ZnPb3Te4 (R3m)

ZnPb3Te4 was modelled from MgCd3Te4 (R3m; itself made from CdTe by substitution) by replacing Mg by Zn, then replacing Cd by Pb.

We optimised the atoms and lattice with plane-wave r2SCAN in our DFT code, keeping the symmetry. For comparison we relaxed it with the hybrid HSE06 (our DFT code), PBEsol (our DFT code) and the machine-learned potential SevenNet-0.

Computing times, on virtual CPUs of a shared AMD EPYC server
Method | k-points | One run
r2SCAN (our DFT code) | 6×6×6 | 97 s on 1 CPU
PBEsol (our DFT code) | 6×6×6 | 65 s on 1 CPU
r2SCAN+rVV10 (VASP) | 6×6×6 | not given
HSE12s (VASP) | 3×3×3 | not given
HSE06 (our DFT code) | 4×4×4 | 86 s on 4 CPUs
SevenNet-0 | n/a | under 1 s on 1 CPU
One run is the wall time to compute the 8-atom cell from scratch, at fixed geometry with those k-points, plus any analysis of its bands, orbitals and charges, which differs between methods. Semilocal runs correct the energies, forces and stresses of HSE06 (our DFT code) for a coarse k-mesh, and a single run's time leaves them out.

The cell's proportions changed by 32% as it relaxed. A machine-learned potential finds that this structure, once disturbed, distorts and gains at least 102 meV per atom. Spin-orbit coupling is left out of the properties listed below, though the crystal holds Pb and Te. The HSE06 k-mesh is coarse, which can put its gap about 0.1 eV off.

Property | r2SCAN | HSE06 | PBEsol | SevenNet-0
Band gap (eV) | 0.81 | 1.07 | 0.43 | n/a
Formation energy (eV/atom) | −0.354 | −0.350 | −0.180 | −0.364
Volume per atom (Å³) | 41.14 | 41.51 | 39.25 | 41.49
Harmonic-mean electron mass (m_e) | 0.443 | 0.438 | 0.538 | n/a
Harmonic-mean hole mass (m_e) | 0.45 | 0.44 | 0.40 | n/a
Highest TO phonon at Γ (cm⁻¹) | 179 | n/a | 179 | 146

In r2SCAN the gap is indirect; the valence edge is mainly Te p; the conduction edge is mainly Pb p and Te p.

At 0 K, r2SCAN finds a vibration that is very soft or unstable.

The crystal is trigonal, R3m (No. 160, hexagonal axes), with a = 4.401 Å, c = 58.874 Å. Its sites are Zn 3a (0, 0, 0.2516); Pb 3a (0, 0, 0.9941), 3a (0, 0, 0.7517), 3a (0, 0, 0.5090); Te 3a (0, 0, 0.0569), 3a (0, 0, 0.8141), 3a (0, 0, 0.5730), 3a (0, 0, 0.2996). Zn has 4 Te at 2.64 to 2.82 Å.